Relaxed structures: SnGe12Si

Hydrostatic pressure was applied to SnGe12Si. The atoms and the lattice relaxed at each pressure.

SnGe12Si (R3m), relaxed in PBEsol (VASP):
{"group": "R3m", "cell": {"a": 4.047, "c": 69.264}, "sites": [["Ge", "3a", 0, 0, 0.0386], ["Ge", "3a", 0, 0, 0.1425], ["Ge", "3a", 0, 0, 0.1781], ["Ge", "3a", 0, 0, 0.2835], ["Ge", "3a", 0, 0, 0.3188], ["Ge", "3a", 0, 0, 0.4305], ["Ge", "3a", 0, 0, 0.5698], ["Ge", "3a", 0, 0, 0.6053], ["Ge", "3a", 0, 0, 0.7168], ["Ge", "3a", 0, 0, 0.7523], ["Ge", "3a", 0, 0, 0.8562], ["Ge", "3a", 0, 0, 0.8917], ["Si", "3a", 0, 0, 0.4652], ["Sn", "3a", 0, 0, 0.0006]]}

SnGe12Si (R3m), at 2 GPa, relaxed in r2SCAN (VASP):
{"group": "R3m", "cell": {"a": 4.012, "c": 68.839}, "sites": [["Ge", "3a", 0, 0, 0.1083], ["Ge", "3a", 0, 0, 0.1437], ["Ge", "3a", 0, 0, 0.2478], ["Ge", "3a", 0, 0, 0.2832], ["Ge", "3a", 0, 0, 0.3946], ["Ge", "3a", 0, 0, 0.43], ["Ge", "3a", 0, 0, 0.5695], ["Ge", "3a", 0, 0, 0.6812], ["Ge", "3a", 0, 0, 0.7163], ["Ge", "3a", 0, 0, 0.8219], ["Ge", "3a", 0, 0, 0.8574], ["Ge", "3a", 0, 0, 0.9615], ["Si", "3a", 0, 0, 0.5349], ["Sn", "3a", 0, 0, 0.9996]]}

SnGe12Si (R3m), at 2 GPa, relaxed in PBEsol (VASP):
{"group": "R3m", "cell": {"a": 4.008, "c": 68.627}, "sites": [["Ge", "3a", 0, 0, 0.0387], ["Ge", "3a", 0, 0, 0.1425], ["Ge", "3a", 0, 0, 0.1781], ["Ge", "3a", 0, 0, 0.2835], ["Ge", "3a", 0, 0, 0.3187], ["Ge", "3a", 0, 0, 0.4305], ["Ge", "3a", 0, 0, 0.5698], ["Ge", "3a", 0, 0, 0.6053], ["Ge", "3a", 0, 0, 0.7169], ["Ge", "3a", 0, 0, 0.7523], ["Ge", "3a", 0, 0, 0.8562], ["Ge", "3a", 0, 0, 0.8917], ["Si", "3a", 0, 0, 0.4652], ["Sn", "3a", 0, 0, 0.0007]]}

SnGe12Si (R3m), at 4 GPa, relaxed in r2SCAN (VASP):
{"group": "R3m", "cell": {"a": 3.977, "c": 68.282}, "sites": [["Ge", "3a", 0, 0, 0.1083], ["Ge", "3a", 0, 0, 0.1437], ["Ge", "3a", 0, 0, 0.2478], ["Ge", "3a", 0, 0, 0.2832], ["Ge", "3a", 0, 0, 0.3946], ["Ge", "3a", 0, 0, 0.43], ["Ge", "3a", 0, 0, 0.5695], ["Ge", "3a", 0, 0, 0.6812], ["Ge", "3a", 0, 0, 0.7164], ["Ge", "3a", 0, 0, 0.8219], ["Ge", "3a", 0, 0, 0.8574], ["Ge", "3a", 0, 0, 0.9615], ["Si", "3a", 0, 0, 0.5349], ["Sn", "3a", 0, 0, 0.9995]]}

SnGe12Si (R3m), at 4 GPa, relaxed in PBEsol (VASP):
{"group": "R3m", "cell": {"a": 3.975, "c": 68.064}, "sites": [["Ge", "3a", 0, 0, 0.0387], ["Ge", "3a", 0, 0, 0.1425], ["Ge", "3a", 0, 0, 0.1781], ["Ge", "3a", 0, 0, 0.2834], ["Ge", "3a", 0, 0, 0.3187], ["Ge", "3a", 0, 0, 0.4305], ["Ge", "3a", 0, 0, 0.5698], ["Ge", "3a", 0, 0, 0.6053], ["Ge", "3a", 0, 0, 0.7169], ["Ge", "3a", 0, 0, 0.7524], ["Ge", "3a", 0, 0, 0.8562], ["Ge", "3a", 0, 0, 0.8917], ["Si", "3a", 0, 0, 0.4652], ["Sn", "3a", 0, 0, 0.0007]]}

SnGe12Si (R3m), at 6 GPa, relaxed in r2SCAN (VASP):
{"group": "R3m", "cell": {"a": 3.947, "c": 67.816}, "sites": [["Ge", "3a", 0, 0, 0.0385], ["Ge", "3a", 0, 0, 0.1426], ["Ge", "3a", 0, 0, 0.1781], ["Ge", "3a", 0, 0, 0.2836], ["Ge", "3a", 0, 0, 0.3188], ["Ge", "3a", 0, 0, 0.4305], ["Ge", "3a", 0, 0, 0.57], ["Ge", "3a", 0, 0, 0.6054], ["Ge", "3a", 0, 0, 0.7168], ["Ge", "3a", 0, 0, 0.7522], ["Ge", "3a", 0, 0, 0.8563], ["Ge", "3a", 0, 0, 0.8917], ["Si", "3a", 0, 0, 0.4652], ["Sn", "3a", 0, 0, 0.0005]]}

SnGe12Si (R3m), at 6 GPa, relaxed in PBEsol (VASP):
{"group": "R3m", "cell": {"a": 3.942, "c": 67.623}, "sites": [["Ge", "3a", 0, 0, 0.0387], ["Ge", "3a", 0, 0, 0.1425], ["Ge", "3a", 0, 0, 0.178], ["Ge", "3a", 0, 0, 0.2834], ["Ge", "3a", 0, 0, 0.3186], ["Ge", "3a", 0, 0, 0.4306], ["Ge", "3a", 0, 0, 0.5697], ["Ge", "3a", 0, 0, 0.6052], ["Ge", "3a", 0, 0, 0.717], ["Ge", "3a", 0, 0, 0.7524], ["Ge", "3a", 0, 0, 0.8561], ["Ge", "3a", 0, 0, 0.8916], ["Si", "3a", 0, 0, 0.4653], ["Sn", "3a", 0, 0, 0.0008]]}

SnGe12Si (R3m), at 8 GPa, relaxed in r2SCAN (VASP):
{"group": "R3m", "cell": {"a": 3.921, "c": 67.387}, "sites": [["Ge", "3a", 0, 0, 0.0385], ["Ge", "3a", 0, 0, 0.1426], ["Ge", "3a", 0, 0, 0.1781], ["Ge", "3a", 0, 0, 0.2836], ["Ge", "3a", 0, 0, 0.3187], ["Ge", "3a", 0, 0, 0.4305], ["Ge", "3a", 0, 0, 0.57], ["Ge", "3a", 0, 0, 0.6054], ["Ge", "3a", 0, 0, 0.7168], ["Ge", "3a", 0, 0, 0.7522], ["Ge", "3a", 0, 0, 0.8563], ["Ge", "3a", 0, 0, 0.8917], ["Si", "3a", 0, 0, 0.4652], ["Sn", "3a", 0, 0, 0.0006]]}

SnGe12Si (R3m), at 8 GPa, relaxed in PBEsol (VASP):
{"group": "R3m", "cell": {"a": 3.913, "c": 67.214}, "sites": [["Ge", "3a", 0, 0, 0.0388], ["Ge", "3a", 0, 0, 0.1425], ["Ge", "3a", 0, 0, 0.178], ["Ge", "3a", 0, 0, 0.2834], ["Ge", "3a", 0, 0, 0.3186], ["Ge", "3a", 0, 0, 0.4306], ["Ge", "3a", 0, 0, 0.5697], ["Ge", "3a", 0, 0, 0.6051], ["Ge", "3a", 0, 0, 0.717], ["Ge", "3a", 0, 0, 0.7524], ["Ge", "3a", 0, 0, 0.8561], ["Ge", "3a", 0, 0, 0.8915], ["Si", "3a", 0, 0, 0.4653], ["Sn", "3a", 0, 0, 0.0009]]}
